Relaxed structures: BaPtSi3

Films of BaPtSi3 with (100) faces were cut to different thicknesses. Each has the bulk's composition, and bare surfaces. Indices refer to the conventional cell of the ordered crystal (I4mm). The in-plane lattice was held at the bulk's, and all atoms relaxed.

The (100) surface of BaPtSi3 (I4mm), 4.4 Å film, relaxed in r2SCAN:
10
Lattice="10.0875 0 0 0 4.4213 0 0 0 15.1917" pbc="T T F"
Ba 9.067 2.211 6.012
Si 6.302 0 6.388
Si 1.61 0 6.64
Si 5.027 2.211 6.732
Pt 2.62 2.211 6.84
Pt 7.663 0 8.352
Si 10.071 0 8.46
Si 6.654 2.211 8.551
Si 1.258 2.211 8.803
Ba 4.023 0 9.18

The (100) surface of BaPtSi3 (I4mm), 6.6 Å film, relaxed in r2SCAN:
15
Lattice="10.0875 0 0 0 4.4213 0 0 0 17.3833" pbc="T T F"
Ba 9.028 2.211 6.3
Si 6.473 0 6.449
Si 5.121 2.211 6.563
Si 1.545 0 6.654
Pt 2.584 2.211 6.734
Ba 4.067 0 8.692
Pt 7.563 0 8.692
Si 10.059 0 8.692
Si 1.248 2.211 8.692
Si 6.483 2.211 8.692
Pt 2.584 2.211 10.649
Si 1.545 0 10.73
Si 5.121 2.211 10.821
Si 6.473 0 10.934
Ba 9.028 2.211 11.083

The (100) surface of BaPtSi3 (I4mm), 8.8 Å film, relaxed in r2SCAN:
20
Lattice="10.0875 0 0 0 4.4213 0 0 0 19.575" pbc="T T F"
Ba 9.034 2.211 6.249
Si 6.416 0 6.482
Si 1.54 0 6.642
Si 5.09 2.211 6.551
Pt 2.631 2.211 6.691
Si 0.036 0 8.617
Si 6.487 2.211 8.612
Pt 7.552 0 8.651
Si 1.397 2.211 8.695
Ba 4.024 0 8.791
Ba 9.068 2.211 10.784
Si 6.441 0 10.88
Pt 2.508 2.211 10.924
Si 1.443 0 10.963
Si 5.08 2.211 10.958
Pt 7.675 0 12.884
Si 6.584 2.211 12.933
Si 0.046 0 13.024
Si 1.372 2.211 13.093
Ba 3.99 0 13.326

The (100) surface of BaPtSi3 (I4mm), 11.0 Å film, relaxed in r2SCAN:
25
Lattice="10.0875 0 0 0 4.4213 0 0 0 21.7667" pbc="T T F"
Ba 9.054 2.211 6.295
Si 6.423 0 6.468
Si 1.559 0 6.647
Si 5.105 2.211 6.579
Pt 2.635 2.211 6.706
Si 0.011 0 8.626
Pt 7.574 0 8.656
Si 1.36 2.211 8.683
Si 6.519 2.211 8.652
Ba 4.032 0 8.777
Si 1.397 0 10.883
Si 6.5 0 10.883
Pt 2.443 2.211 10.883
Si 5.11 2.211 10.883
Ba 9.044 2.211 10.883
Ba 4.032 0 12.99
Si 0.011 0 13.141
Pt 7.574 0 13.111
Si 1.36 2.211 13.084
Si 6.519 2.211 13.115
Si 1.559 0 15.119
Pt 2.635 2.211 15.061
Si 5.105 2.211 15.188
Si 6.423 0 15.299
Ba 9.054 2.211 15.472

The (100) surface of BaPtSi3 (I4mm), 11.0 Å film, relaxed in PBEsol:
25
Lattice="9.9757 0 0 0 4.3838 0 0 0 21.7667" pbc="T T F"
Ba 8.952 2.192 6.371
Si 6.36 0 6.499
Si 5.048 2.192 6.598
Si 1.544 0 6.674
Pt 2.608 2.192 6.715
Si 9.974 0 8.649
Pt 7.499 0 8.685
Si 1.347 2.192 8.705
Si 6.433 2.192 8.684
Ba 3.997 0 8.78
Si 1.388 0 10.883
Si 6.414 0 10.883
Pt 2.452 2.192 10.883
Si 5.006 2.192 10.883
Ba 8.955 2.192 10.883
Ba 3.997 0 12.987
Pt 7.499 0 13.082
Si 9.974 0 13.117
Si 1.347 2.192 13.062
Si 6.433 2.192 13.083
Si 1.544 0 15.093
Pt 2.608 2.192 15.052
Si 5.048 2.192 15.168
Si 6.36 0 15.267
Ba 8.952 2.192 15.396
